Crystal record: AgY2Ge2 (P4/mbm)

This crystal was derived from MgY2Ge2 (P4/mbm) by replacing Mg by Ag.

How was it computed?
We optimised the atoms and lattice with plane-wave PBE in GPAW, keeping the symmetry. For comparison we relaxed it with the machine-learned potential PET-OMat-S.

Computing times, on virtual CPUs of a shared server
Method | k-points | One run
PBE (GPAW) | 4×4×7 | 1.7 min on 4 CPUs
rSCAN (VASP) | 4×4×7 | not given
PET-OMat-S | n/a | under 1 s on 1 CPU
One run is the wall time to compute the 10-atom cell from scratch, at fixed geometry with those k-points, plus any analysis of its bands, orbitals and charges, which differs between methods.

The density of states is a broadened average over interpolated bands, and can be 20% or more from the value at the Fermi level itself.

Where are the atoms?
The crystal is tetragonal (P4/mbm). Its primitive cell in POSCAR format:
AgY2Ge2
1.0
7.1525 0 0
0 7.1525 0
0 0 4.2756
Ag Ge Y
2 4 4
Direct
0 0 0
0.5 0.5 0
0.6268 0.1268 0
0.1268 0.3732 0
0.8732 0.6268 0
0.3732 0.8732 0
0.3245 0.1755 0.5
0.8245 0.3245 0.5
0.1755 0.6755 0.5
0.6755 0.8245 0.5

What does the calculation predict?
Property | Method and value
Formation energy (eV/atom) | PBE gives −0.739, PET-OMat-S gives −0.731
Volume per atom (Å³) | PBE gives 21.87, PET-OMat-S gives 21.91
Bulk modulus (GPa) | PET-OMat-S gives 79
Density of states at E_F (states/eV per atom) | PBE gives 0.51

It has no band gap in PBE.

What is known of its stability?
At 0 K, PET-OMat-S finds a vibration that is very soft or unstable.